Relaxed structures: Hf4PdCu

Superlattices of Hf4PdCu and Ti4PdCu were built with (001) interfaces. Each has n planes of Hf and then n of Ti, and n was varied. Indices refer to the conventional cell of the ordered crystal (Cmmm). On the tetragonal axes of the simpler crystal in which Cu and Pd aren't told apart, (001) is of the type {110}. Each stands free: its atoms and lattice relaxed, so the two kinds of layer share one in-plane lattice. The two pure crystals are given unstrained, in the same structure.

Hf4PdCu (Cmmm), relaxed in PBEsol (GPAW):
{"group": "Cmmm", "cell": {"a": 4.468, "b": 11.182, "c": 4.465}, "sites": [["Cu", "2c", 0, 0.5, 0.5], ["Hf", "4i", 0, 0.3429, 0], ["Hf", "4j", 0, 0.1586, 0.5], ["Pd", "2a", 0, 0, 0]]}

Hf2Ti2PdCu (Cmmm), 1 + 1 superlattice, relaxed in PBEsol (GPAW):
{"group": "Cmmm", "cell": {"a": 4.312, "b": 11.077, "c": 4.277}, "sites": [["Cu", "2c", 0, 0.5, 0.5], ["Hf", "4j", 0, 0.1585, 0.5], ["Pd", "2a", 0, 0, 0], ["Ti", "4i", 0, 0.3377, 0]]}

Hf2Ti2PdCu (Cmm2), 2 + 2 superlattice, relaxed in PBEsol (GPAW):
{"group": "Cmm2", "cell": {"a": 4.315, "b": 11.009, "c": 8.585}, "sites": [["Cu", "2b", 0, 0.5, 0.2244], ["Cu", "2b", 0, 0.5, 0.7639], ["Hf", "4e", 0, 0.1566, 0.243], ["Hf", "4e", 0, 0.3442, 0.5053], ["Pd", "2a", 0, 0, 0.5284], ["Pd", "2a", 0, 0, 0.9849], ["Ti", "4e", 0, 0.1662, 0.7574], ["Ti", "4e", 0, 0.3357, 0.9934]]}

Ti4PdCu (Cmmm), relaxed in PBEsol (GPAW):
{"group": "Cmmm", "cell": {"a": 4.11, "b": 10.858, "c": 4.114}, "sites": [["Cu", "2c", 0, 0.5, 0.5], ["Pd", "2a", 0, 0, 0], ["Ti", "4i", 0, 0.3369, 0], ["Ti", "4j", 0, 0.1644, 0.5]]}
